Computed properties of YZrN2 (P4/mmm)

The starting structure is a calculated one from the Open Quantum Materials Database.

How was it computed?
We optimised the atoms and lattice with plane-wave r2SCAN in our DFT code, keeping the symmetry. For comparison we relaxed it with PBEsol (our DFT code).

Computing times, on virtual CPUs of a shared AMD EPYC server
Method | k-points | One run
r2SCAN (our DFT code) | 11×11×8 | 19 s on 1 CPU
PBEsol (our DFT code) | 11×11×8 | 12 s on 1 CPU
OFR2 (VASP) | 11×11×8 | not given
r2SCAN+D3(BJ) (our DFT code) | 11×11×8 | 10 s on 1 CPU
HSE06 (our DFT code) | 9×9×7 | 35 s on 2 CPUs
HISS (our DFT code) | 9×9×7 | 36 s on 2 CPUs
RPA@r2SCAN (VASP) | n/a | not given
One run is the wall time to compute the 4-atom cell from scratch, at fixed geometry with those k-points, plus any analysis of its bands, orbitals and charges, which differs between methods. The RPA's time for a cell covers about twenty starts of its program, on the primitive cell and several k-meshes, which count as one run.

The plasma energy is the unscreened one, from the bands' slopes on the Fermi surface, which was sampled on a fine grid of its own, and not on the k-mesh. It is not the plasmon's energy, which is shifted by transitions between bands. Among metals that have been measured, Drude fits to optical data mostly come within 10% of such values for simple and noble metals. They are up to about 40% lower for transition metals and their compounds, and lower still for strongly correlated ones. The mean over directions is a root mean square. The resistivity is only the part that phonons cause in a perfect, ordered crystal, by the Boltzmann equation with harmonic phonons and no thermal expansion. In tests, half of 74 compounds measured 1.1 to 2 times r2SCAN's value, or 1.2 to 2.1 times PBEsol's, in part from their defects. A quarter measured more, carbides often several times as much, and a few about a third less than was computed. The mean over directions is the inverse of the mean conductivity, and is near a polycrystal's value.

Where are the atoms?
The crystal is tetragonal, P4/mmm (No. 123), with a = 3.343 Å, c = 4.720 Å. Its sites are N 1b (0, 0, 1/2), 1c (1/2, 1/2, 0); Y 1a (0, 0, 0); Zr 1d (1/2, 1/2, 1/2).

What does the calculation predict?
Formation energy (eV/atom): r2SCAN gives −1.930, PBEsol gives −1.869
Volume per atom (Å³): r2SCAN gives 13.19, PBEsol gives 12.88
Resistivity from phonons at 300 K (mean over directions), in μΩ cm: r2SCAN gives 18.8, PBEsol gives 15.7
Drude plasma energy (mean over directions), in eV: r2SCAN gives 6.22, PBEsol gives 6.27

It has no band gap in r2SCAN, and the states at the Fermi level are mainly Zr d and Y d. It has none in HSE06 or HISS either.

What is known of its stability?
At 0 K, r2SCAN finds no imaginary vibration in a supercell of 192 atoms. The RPA's numerical error is about 5 meV per atom in a crystal with a clear gap and 15 in one without, or at times three times that, so it doesn't resolve smaller differences. In RPA@r2SCAN (VASP), at the r2SCAN geometry, this crystal's formation energy from the elements is −1.848 eV/atom.